K6Cl5Br (Cmmm)

K6Cl5Br was modelled from Cs6Cl5Br (Cmmm; itself made from CsCl by substitution) by replacing Cs by K.

Method
GPAW relaxed the cell in PBEsol, with GPAW's PBE PAW data sets, plane waves to 500 eV, Gaussian smearing of 0.02 eV. A copy was also relaxed with the machine-learned potential PET-OMAD-S.

Computing times, on virtual CPUs of a shared server
Method | k-points | One run
PBEsol (GPAW) | 3×3×6 | 5.8 min on 2 CPUs
PET-OMAD-S | n/a | under 1 s on 1 CPU
One run is the wall time to compute the 12-atom cell from scratch, at fixed geometry with those k-points, plus any analysis of its bands, orbitals and charges, which differs between methods.

The formation energy's elemental references include the Br2 molecule.

Structure
The crystal is orthorhombic (Cmmm). Its primitive cell in POSCAR format:
K6Cl5Br
1.0
3.7584 -11.273 0
3.7584 11.273 0
0 0 3.7591
Cl Br K
5 1 6
Direct
0.5 0.5 0.5
0.168 0.832 0.5
0.3327 0.6673 0.5
0.6673 0.3327 0.5
0.832 0.168 0.5
0 0 0.5
0.6592 0.8299 0
0.1701 0.3408 0
0.3408 0.1701 0
0.5 0 0
0.8299 0.6592 0
0 0.5 0

Properties
Property | PBEsol | PET-OMAD-S
Band gap (eV) | 4.42 | n/a
Formation energy (eV/atom) | −1.924 | −1.906
Volume per atom (Å³) | 26.54 | 26.85
Bulk modulus (GPa) | n/a | 21
Harmonic-mean electron mass (m_e) | 0.376 | n/a

In PBEsol the gap is direct; the valence edge is mainly Br p; the conduction edge is mainly Cl s and K s.

Stability
At 0 K, PET-OMAD-S finds no imaginary vibration in a supercell of 48 atoms.